Relaxed structures: GaN

A uniaxial stress strained GaN along [111]. Positive strain is tensile. The atoms and the rest of the lattice relaxed, so that the only stress is the imposed one.

GaN (Fm-3m), -0.8% uniaxial strain along [111], relaxed in PBE:
{"group": "R-3m", "cell": {"a": 3.021, "c": 7.334}, "sites": [["Ga", "3a", 0, 0, 0], ["N", "3b", 0, 0, 0.5]]}

GaN (Fm-3m), +0.8% uniaxial strain along [111], relaxed in PBE:
{"group": "R-3m", "cell": {"a": 3.015, "c": 7.452}, "sites": [["Ga", "3a", 0, 0, 0], ["N", "3b", 0, 0, 0.5]]}

GaN (Fm-3m), +1.6% uniaxial strain along [111], relaxed in PBE:
{"group": "R-3m", "cell": {"a": 3.012, "c": 7.511}, "sites": [["Ga", "3a", 0, 0, 0], ["N", "3b", 0, 0, 0.5]]}

GaN (Fm-3m), +1.6% uniaxial strain along [111], other dimensions held, relaxed in PBE:
{"group": "R-3m", "cell": {"a": 3.018, "c": 7.511}, "sites": [["Ga", "3a", 0, 0, 0], ["N", "3b", 0, 0, 0.5]]}
